Relaxed structures: NaLiS2

One point defect at a time was put into NaLiS2: Li vacancy (site 2 of 4); S-on-Li antisite (site 2 of 4); Li vacancy (site 3 of 4). The perfect cell has 48 atoms. Its lattice was held, and the atoms relaxed.

NaLiS2 (P3m1), relaxed in PBE (GPAW):
{"group": "P3m1", "cell": {"a": 4.227, "c": 20.521}, "sites": [["Li", "1a", 0, 0, 0.7478], ["Li", "1b", "1/3", "2/3", 0.1218], ["Li", "1b", "1/3", "2/3", 0.6309], ["Li", "1c", "2/3", "1/3", 0.3768], ["Na", "1a", 0, 0, 0.2493], ["Na", "1a", 0, 0, 0.5042], ["Na", "1a", 0, 0, 0.9946], ["Na", "1c", "2/3", "1/3", 0.8655], ["S", "1b", "1/3", "2/3", 0.3247], ["S", "1b", "1/3", "2/3", 0.4293], ["S", "1b", "1/3", "2/3", 0.8115], ["S", "1b", "1/3", "2/3", 0.9186], ["S", "1c", "2/3", "1/3", 0.0698], ["S", "1c", "2/3", "1/3", 0.1744], ["S", "1c", "2/3", "1/3", 0.58], ["S", "1c", "2/3", "1/3", 0.6852]]}

A neutral Li vacancy (site 2 of 4) in NaLiS2 (P3m1), 48-atom cell, spin-polarized, relaxed in PBE (GPAW):
{"group": "P31m", "cell": {"a": 7.321, "c": 20.521}, "sites": [["Li", "1a", 0, 0, 0.8726], ["Li", "2b", "1/3", "2/3", 0.3701], ["Li", "2b", "1/3", "2/3", 0.8806], ["Li", "3c", 0, 0.3192, 0.2607], ["Li", "3c", 0, 0.6633, 0.6191], ["Na", "3c", 0, 0.3156, 0.4898], ["Na", "3c", 0, 0.33, 0.0065], ["Na", "3c", 0, 0.338, 0.7491], ["Na", "3c", 0, 0.6659, 0.1376], ["S", "1a", 0, 0, 0.085], ["S", "1a", 0, 0, 0.1917], ["S", "1a", 0, 0, 0.573], ["S", "1a", 0, 0, 0.6773], ["S", "2b", "1/3", "2/3", 0.0823], ["S", "2b", "1/3", "2/3", 0.189], ["S", "2b", "1/3", "2/3", 0.567], ["S", "2b", "1/3", "2/3", 0.6716], ["S", "3c", 0, 0.6436, 0.4186], ["S", "3c", 0, 0.6458, 0.3153], ["S", "3c", 0, 0.6625, 0.9301], ["S", "3c", 0, 0.6708, 0.8255]]}

A neutral S-on-Li antisite (site 2 of 4) in NaLiS2 (P3m1), 48-atom cell, spin-polarized, relaxed in PBE (GPAW):
{"group": "P31m", "cell": {"a": 7.321, "c": 20.521}, "sites": [["Li", "1a", 0, 0, 0.8662], ["Li", "2b", "1/3", "2/3", 0.3554], ["Li", "2b", "1/3", "2/3", 0.8845], ["Li", "3c", 0, 0.3128, 0.2513], ["Li", "3c", 0, 0.6722, 0.6269], ["Na", "3c", 0, 0.3256, 0.0044], ["Na", "3c", 0, 0.3272, 0.4997], ["Na", "3c", 0, 0.3427, 0.752], ["Na", "3c", 0, 0.6644, 0.1326], ["S", "1a", 0, 0, 0.083], ["S", "1a", 0, 0, 0.1897], ["S", "1a", 0, 0, 0.4238], ["S", "1a", 0, 0, 0.5797], ["S", "1a", 0, 0, 0.6856], ["S", "2b", "1/3", "2/3", 0.0778], ["S", "2b", "1/3", "2/3", 0.1849], ["S", "2b", "1/3", "2/3", 0.5676], ["S", "2b", "1/3", "2/3", 0.6722], ["S", "3c", 0, 0.6284, 0.3098], ["S", "3c", 0, 0.6469, 0.4119], ["S", "3c", 0, 0.6561, 0.9302], ["S", "3c", 0, 0.6748, 0.8258]]}

A neutral Li vacancy (site 3 of 4) in NaLiS2 (P3m1), 48-atom cell, relaxed in PBE (GPAW):
{"group": "P31m", "cell": {"a": 7.321, "c": 20.521}, "sites": [["Li", "1a", 0, 0, 0.3712], ["Li", "2b", "1/3", "2/3", 0.3675], ["Li", "2b", "1/3", "2/3", 0.8783], ["Li", "3c", 0, 0.3326, 0.251], ["Li", "3c", 0, 0.6633, 0.6264], ["Na", "3c", 0, 0.3171, 0.7558], ["Na", "3c", 0, 0.319, 0.0007], ["Na", "3c", 0, 0.3359, 0.4967], ["Na", "3c", 0, 0.6656, 0.1323], ["S", "1a", 0, 0, 0.0813], ["S", "1a", 0, 0, 0.1879], ["S", "1a", 0, 0, 0.5692], ["S", "1a", 0, 0, 0.6735], ["S", "2b", "1/3", "2/3", 0.0795], ["S", "2b", "1/3", "2/3", 0.1866], ["S", "2b", "1/3", "2/3", 0.5735], ["S", "2b", "1/3", "2/3", 0.6781], ["S", "3c", 0, 0.6455, 0.8266], ["S", "3c", 0, 0.6466, 0.9291], ["S", "3c", 0, 0.6649, 0.3145], ["S", "3c", 0, 0.6684, 0.4197]]}
